Relaxed structures: NbRuGe

In NbRuGe, every Nb atom was replaced by Hf or Ta. Each began in the structure of NbRuGe, and the atoms and the lattice relaxed within its symmetry.

NbRuGe (P-6m2), relaxed in PBEsol (our DFT code):
{"group": "P-6m2", "cell": {"a": 4.251, "c": 2.893}, "sites": [["Ge", "1f", "2/3", "1/3", 0.5], ["Nb", "1a", 0, 0, 0], ["Ru", "1d", "1/3", "2/3", 0.5]]}

NbRuGe (P-6m2), relaxed in LDA (VASP):
{"group": "P-6m2", "cell": {"a": 4.227, "c": 2.877}, "sites": [["Ge", "1f", "2/3", "1/3", 0.5], ["Nb", "1a", 0, 0, 0], ["Ru", "1d", "1/3", "2/3", 0.5]]}

NbRuGe (P-6m2), relaxed in MS-B86bl (VASP):
{"group": "P-6m2", "cell": {"a": 4.266, "c": 2.899}, "sites": [["Ge", "1f", "2/3", "1/3", 0.5], ["Nb", "1a", 0, 0, 0], ["Ru", "1d", "1/3", "2/3", 0.5]]}

NbRuGe (P-6m2), relaxed in revTPSS (VASP):
{"group": "P-6m2", "cell": {"a": 4.257, "c": 2.888}, "sites": [["Ge", "1f", "2/3", "1/3", 0.5], ["Nb", "1a", 0, 0, 0], ["Ru", "1d", "1/3", "2/3", 0.5]]}

NbRuGe (P-6m2), relaxed in HSE06 (our DFT code):
{"group": "P-6m2", "cell": {"a": 4.25, "c": 2.901}, "sites": [["Ge", "1f", "2/3", "1/3", 0.5], ["Nb", "1a", 0, 0, 0], ["Ru", "1d", "1/3", "2/3", 0.5]]}

NbRuGe (P-6m2), relaxed in WC (SIESTA):
{"group": "P-6m2", "cell": {"a": 4.28, "c": 2.899}, "sites": [["Ge", "1f", "2/3", "1/3", 0.5], ["Nb", "1a", 0, 0, 0], ["Ru", "1d", "1/3", "2/3", 0.5]]}

HfRuGe (P-6m2), relaxed in PBEsol (our DFT code):
{"group": "P-6m2", "cell": {"a": 4.277, "c": 3.074}, "sites": [["Ge", "1f", "2/3", "1/3", 0.5], ["Hf", "1a", 0, 0, 0], ["Ru", "1d", "1/3", "2/3", 0.5]]}

HfRuGe (P-6m2), relaxed in LDA (VASP):
{"group": "P-6m2", "cell": {"a": 4.247, "c": 3.047}, "sites": [["Ge", "1f", "2/3", "1/3", 0.5], ["Hf", "1a", 0, 0, 0], ["Ru", "1d", "1/3", "2/3", 0.5]]}

HfRuGe (P-6m2), relaxed in MS-B86bl (VASP):
{"group": "P-6m2", "cell": {"a": 4.287, "c": 3.094}, "sites": [["Ge", "1f", "2/3", "1/3", 0.5], ["Hf", "1a", 0, 0, 0], ["Ru", "1d", "1/3", "2/3", 0.5]]}

HfRuGe (P-6m2), relaxed in revTPSS (VASP):
{"group": "P-6m2", "cell": {"a": 4.279, "c": 3.057}, "sites": [["Ge", "1f", "2/3", "1/3", 0.5], ["Hf", "1a", 0, 0, 0], ["Ru", "1d", "1/3", "2/3", 0.5]]}

HfRuGe (P-6m2), relaxed in HSE06 (our DFT code):
{"group": "P-6m2", "cell": {"a": 4.28, "c": 3.113}, "sites": [["Ge", "1f", "2/3", "1/3", 0.5], ["Hf", "1a", 0, 0, 0], ["Ru", "1d", "1/3", "2/3", 0.5]]}

TaRuGe (P-6m2), relaxed in PBEsol (our DFT code):
{"group": "P-6m2", "cell": {"a": 4.25, "c": 2.888}, "sites": [["Ge", "1f", "2/3", "1/3", 0.5], ["Ru", "1d", "1/3", "2/3", 0.5], ["Ta", "1a", 0, 0, 0]]}

TaRuGe (P-6m2), relaxed in LDA (VASP):
{"group": "P-6m2", "cell": {"a": 4.227, "c": 2.873}, "sites": [["Ge", "1f", "2/3", "1/3", 0.5], ["Ru", "1d", "1/3", "2/3", 0.5], ["Ta", "1a", 0, 0, 0]]}

TaRuGe (P-6m2), relaxed in MS-B86bl (VASP):
{"group": "P-6m2", "cell": {"a": 4.263, "c": 2.888}, "sites": [["Ge", "1f", "2/3", "1/3", 0.5], ["Ru", "1d", "1/3", "2/3", 0.5], ["Ta", "1a", 0, 0, 0]]}

TaRuGe (P-6m2), relaxed in revTPSS (VASP):
{"group": "P-6m2", "cell": {"a": 4.254, "c": 2.881}, "sites": [["Ge", "1f", "2/3", "1/3", 0.5], ["Ru", "1d", "1/3", "2/3", 0.5], ["Ta", "1a", 0, 0, 0]]}

TaRuGe (P-6m2), relaxed in HSE06 (our DFT code):
{"group": "P-6m2", "cell": {"a": 4.252, "c": 2.898}, "sites": [["Ge", "1f", "2/3", "1/3", 0.5], ["Ru", "1d", "1/3", "2/3", 0.5], ["Ta", "1a", 0, 0, 0]]}

TaRuGe (P-6m2), relaxed in WC (SIESTA):
{"group": "P-6m2", "cell": {"a": 4.276, "c": 2.891}, "sites": [["Ge", "1f", "2/3", "1/3", 0.5], ["Ru", "1d", "1/3", "2/3", 0.5], ["Ta", "1a", 0, 0, 0]]}

HfRuGe (P-6m2), held on the lattice of NbRuGe, relaxed in r2SCAN (our DFT code):
{"group": "P-6m2", "cell": {"a": 4.271, "c": 2.914}, "sites": [["Ge", "1f", "2/3", "1/3", 0.5], ["Hf", "1a", 0, 0, 0], ["Ru", "1d", "1/3", "2/3", 0.5]]}

HfRuGe (P-6m2), held on the lattice of NbRuGe, relaxed in PBEsol (our DFT code):
{"group": "P-6m2", "cell": {"a": 4.251, "c": 2.894}, "sites": [["Ge", "1f", "2/3", "1/3", 0.5], ["Hf", "1a", 0, 0, 0], ["Ru", "1d", "1/3", "2/3", 0.5]]}

HfRuGe (P-6m2), held on the lattice of NbRuGe, relaxed in LDA (VASP):
{"group": "P-6m2", "cell": {"a": 4.227, "c": 2.877}, "sites": [["Ge", "1f", "2/3", "1/3", 0.5], ["Hf", "1a", 0, 0, 0], ["Ru", "1d", "1/3", "2/3", 0.5]]}

HfRuGe (P-6m2), held on the lattice of NbRuGe, relaxed in MS-B86bl (VASP):
{"group": "P-6m2", "cell": {"a": 4.266, "c": 2.899}, "sites": [["Ge", "1f", "2/3", "1/3", 0.5], ["Hf", "1a", 0, 0, 0], ["Ru", "1d", "1/3", "2/3", 0.5]]}

HfRuGe (P-6m2), held on the lattice of NbRuGe, relaxed in revTPSS (VASP):
{"group": "P-6m2", "cell": {"a": 4.257, "c": 2.889}, "sites": [["Ge", "1f", "2/3", "1/3", 0.5], ["Hf", "1a", 0, 0, 0], ["Ru", "1d", "1/3", "2/3", 0.5]]}

HfRuGe (P-6m2), held on the lattice of NbRuGe, relaxed in HSE06 (our DFT code):
{"group": "P-6m2", "cell": {"a": 4.25, "c": 2.902}, "sites": [["Ge", "1f", "2/3", "1/3", 0.5], ["Hf", "1a", 0, 0, 0], ["Ru", "1d", "1/3", "2/3", 0.5]]}
